Relaxed structures: SrSb2

In SrSb2, a fraction x of the Sr atoms was replaced by Ca. Every composition used one cell of 12 atoms with 4 of these sites, and the atoms and the lattice relaxed.

SrSb2 (P21/m), relaxed in r2SCAN-L (VASP):
{"group": "P2_1/m", "cell": {"a": 4.953, "b": 4.292, "c": 9.323, "beta": 100.06}, "sites": [["Sb", "2e", 0.3124, 0.25, 0.5196], ["Sb", "2e", 0.4302, 0.75, 0.8923], ["Sr", "2e", 0.1108, 0.75, 0.2175]]}

SrSb2 (P21/m), relaxed in HISS (our DFT code):
{"group": "P2_1/m", "cell": {"a": 4.971, "b": 4.238, "c": 9.352, "beta": 99.56}, "sites": [["Sb", "2e", 0.3158, 0.25, 0.5193], ["Sb", "2e", 0.4314, 0.75, 0.8952], ["Sr", "2e", 0.1117, 0.75, 0.2208]]}

SrSb2 (P21/m), relaxed in HSE06 (our DFT code):
{"group": "P2_1/m", "cell": {"a": 4.953, "b": 4.278, "c": 9.285, "beta": 100.75}, "sites": [["Sb", "2e", 0.315, 0.25, 0.5199], ["Sb", "2e", 0.4396, 0.75, 0.8915], ["Sr", "2e", 0.101, 0.75, 0.2167]]}

SrSb2 (P21/m), relaxed in vdW-DF-cx (SIESTA):
{"group": "P2_1/m", "cell": {"a": 4.862, "b": 4.391, "c": 9.058, "beta": 103.35}, "sites": [["Sb", "2e", 0.3046, 0.25, 0.5198], ["Sb", "2e", 0.4532, 0.75, 0.8825], ["Sr", "2e", 0.0844, 0.75, 0.2073]]}

Sr3CaSb8 (Cm), relaxed in r2SCAN (our DFT code):
{"group": "Cm", "cell": {"a": 9.825, "b": 8.567, "c": 9.424, "beta": 105.43}, "sites": [["Ca", "2a", 0.2072, 0.5, 0.2197], ["Sb", "2a", 0.0177, 0, 0.4772], ["Sb", "2a", 0.0243, 0.5, 0.4716], ["Sb", "2a", 0.3292, 0, 0.8934], ["Sb", "2a", 0.3325, 0.5, 0.9017], ["Sb", "4b", 0.2268, 0.2494, 0.5141], ["Sb", "4b", 0.4214, 0.2453, 0.1156], ["Sr", "2a", 0.1958, 0, 0.2128], ["Sr", "4b", 0.0485, 0.2511, 0.7821]]}

Sr3CaSb8 (Cm), relaxed in HSE06 (our DFT code):
{"group": "Cm", "cell": {"a": 9.839, "b": 8.502, "c": 9.383, "beta": 105.66}, "sites": [["Ca", "2a", 0.2066, 0.5, 0.2196], ["Sb", "2a", 0.0182, 0, 0.477], ["Sb", "2a", 0.0236, 0.5, 0.4719], ["Sb", "2a", 0.3296, 0, 0.8928], ["Sb", "2a", 0.3331, 0.5, 0.901], ["Sb", "4b", 0.2267, 0.2494, 0.5142], ["Sb", "4b", 0.4211, 0.2452, 0.1165], ["Sr", "2a", 0.1955, 0, 0.2125], ["Sr", "4b", 0.0488, 0.2512, 0.782]]}

Sr3CaSb8 (Cm), relaxed in vdW-DF-cx (SIESTA):
{"group": "Cm", "cell": {"a": 9.604, "b": 8.764, "c": 9.127, "beta": 106.97}, "sites": [["Ca", "2a", 0.1865, 0.5, 0.2063], ["Sb", "2a", 0.0087, 0, 0.4777], ["Sb", "2a", 0.0196, 0.5, 0.4745], ["Sb", "2a", 0.3401, 0, 0.8852], ["Sb", "2a", 0.3402, 0.5, 0.8871], ["Sb", "4b", 0.2339, 0.2493, 0.5148], ["Sb", "4b", 0.4122, 0.2493, 0.1245], ["Sr", "2a", 0.1847, 0, 0.2055], ["Sr", "4b", 0.0639, 0.2507, 0.7926]]}

SrCaSb4 (P-1), relaxed in r2SCAN-L (VASP):
{"group": "P-1", "cell": {"a": 6.454, "b": 6.471, "c": 9.276, "alpha": 79.05, "beta": 79.21, "gamma": 82.2}, "sites": [["Ca", "2i", 0.4617, 0.7112, 0.7786], ["Sb", "2i", 0.069, 0.3292, 0.1153], ["Sb", "2i", 0.2334, 0.9837, 0.4833], ["Sb", "2i", 0.2729, 0.5257, 0.5231], ["Sb", "2i", 0.4175, 0.1774, 0.8936], ["Sr", "2i", 0.0529, 0.7996, 0.2147]]}

SrCaSb4 (P-1), relaxed in HSE06 (our DFT code):
{"group": "P-1", "cell": {"a": 6.449, "b": 6.462, "c": 9.27, "alpha": 78.52, "beta": 78.65, "gamma": 81.87}, "sites": [["Ca", "2i", 0.4585, 0.7073, 0.7801], ["Sb", "2i", 0.0716, 0.3314, 0.1153], ["Sb", "2i", 0.2321, 0.9825, 0.4828], ["Sb", "2i", 0.2729, 0.5253, 0.5226], ["Sb", "2i", 0.4151, 0.1747, 0.8929], ["Sr", "2i", 0.0547, 0.8016, 0.2139]]}

SrCaSb4 (P-1), relaxed in vdW-DF-cx (SIESTA):
{"group": "P-1", "cell": {"a": 6.449, "b": 6.462, "c": 8.992, "alpha": 78.08, "beta": 77.92, "gamma": 85.21}, "sites": [["Ca", "2i", 0.3133, 0.5624, 0.2057], ["Sb", "2i", 0.0065, 0.7545, 0.5167], ["Sb", "2i", 0.1643, 0.4109, 0.8803], ["Sb", "2i", 0.338, 0.0859, 0.123], ["Sb", "2i", 0.4793, 0.7326, 0.4794], ["Sr", "2i", 0.1855, 0.9337, 0.7937]]}

SrCa3Sb8 (Cm), relaxed in r2SCAN (our DFT code):
{"group": "Cm", "cell": {"a": 9.629, "b": 8.466, "c": 9.205, "beta": 104.29}, "sites": [["Ca", "2a", 0.2903, 0.5, 0.7796], ["Ca", "4b", 0.454, 0.2513, 0.216], ["Sb", "2a", 0.173, 0.5, 0.1141], ["Sb", "2a", 0.1768, 0, 0.1225], ["Sb", "2a", 0.4758, 0.5, 0.5166], ["Sb", "2a", 0.484, 0, 0.511], ["Sb", "4b", 0.0767, 0.2454, 0.895], ["Sb", "4b", 0.2686, 0.2492, 0.4747], ["Sr", "2a", 0.3013, 0, 0.7845]]}

SrCa3Sb8 (Cm), relaxed in HSE06 (our DFT code):
{"group": "Cm", "cell": {"a": 9.652, "b": 8.408, "c": 9.174, "beta": 104.58}, "sites": [["Ca", "2a", 0.291, 0.5, 0.7793], ["Ca", "4b", 0.4535, 0.2514, 0.216], ["Sb", "2a", 0.1724, 0.5, 0.115], ["Sb", "2a", 0.1761, 0, 0.1226], ["Sb", "2a", 0.4766, 0.5, 0.5165], ["Sb", "2a", 0.4829, 0, 0.5115], ["Sb", "4b", 0.0774, 0.2454, 0.894], ["Sb", "4b", 0.2687, 0.2492, 0.4751], ["Sr", "2a", 0.3016, 0, 0.7848]]}

SrCa3Sb8 (Cm), relaxed in vdW-DF-cx (SIESTA):
{"group": "Cm", "cell": {"a": 9.377, "b": 8.708, "c": 8.881, "beta": 106.01}, "sites": [["Ca", "2a", 0.3146, 0.5, 0.7935], ["Ca", "4b", 0.4338, 0.2509, 0.205], ["Sb", "2a", 0.1628, 0.5, 0.1266], ["Sb", "2a", 0.1637, 0, 0.1301], ["Sb", "2a", 0.4838, 0.5, 0.5137], ["Sb", "2a", 0.4965, 0, 0.5109], ["Sb", "4b", 0.089, 0.2487, 0.8822], ["Sb", "4b", 0.258, 0.2499, 0.4786], ["Sr", "2a", 0.317, 0, 0.7935]]}

CaSb2 (P21/m), relaxed in PBEsol (our DFT code):
{"group": "P2_1/m", "cell": {"a": 4.592, "b": 4.284, "c": 8.562, "beta": 105.48}, "sites": [["Ca", "2e", 0.1009, 0.25, 0.2058], ["Sb", "2e", 0.2599, 0.75, 0.5133], ["Sb", "2e", 0.4393, 0.25, 0.8744]]}

CaSb2 (P21/m), relaxed in r2SCAN (our DFT code):
{"group": "P2_1/m", "cell": {"a": 4.762, "b": 4.214, "c": 9.071, "beta": 103.89}, "sites": [["Ca", "2e", 0.1586, 0.75, 0.2162], ["Sb", "2e", 0.2143, 0.25, 0.5195], ["Sb", "2e", 0.3996, 0.75, 0.8862]]}

CaSb2 (P21/m), relaxed in r2SCAN-L (VASP):
{"group": "P2_1/m", "cell": {"a": 4.772, "b": 4.194, "c": 9.037, "beta": 103.44}, "sites": [["Ca", "2e", 0.1638, 0.75, 0.2174], ["Sb", "2e", 0.2147, 0.25, 0.5191], ["Sb", "2e", 0.3953, 0.75, 0.886]]}

CaSb2 (P21/m), relaxed in HISS (our DFT code) (doubtful: it relaxed to a cell whose proportions differ from the given one's by over 8%):
{"group": "P2_1/m", "cell": {"a": 4.8, "b": 4.156, "c": 9.155, "beta": 103.78}, "sites": [["Ca", "2e", 0.1669, 0.75, 0.2211], ["Sb", "2e", 0.2094, 0.25, 0.5188], ["Sb", "2e", 0.3994, 0.75, 0.8897]]}

CaSb2 (P21/m), relaxed in HSE06 (our DFT code) (doubtful: it relaxed to a cell whose proportions differ from the given one's by over 8%):
{"group": "P2_1/m", "cell": {"a": 4.775, "b": 4.186, "c": 9.058, "beta": 104.18}, "sites": [["Ca", "2e", 0.1575, 0.75, 0.2163], ["Sb", "2e", 0.214, 0.25, 0.5195], ["Sb", "2e", 0.4011, 0.75, 0.8858]]}

CaSb2 (P21/m), relaxed in vdW-DF-cx (SIESTA):
{"group": "P2_1/m", "cell": {"a": 4.633, "b": 4.349, "c": 8.682, "beta": 105.39}, "sites": [["Ca", "2e", 0.0996, 0.25, 0.2058], ["Sb", "2e", 0.2615, 0.75, 0.5139], ["Sb", "2e", 0.4401, 0.25, 0.8739]]}
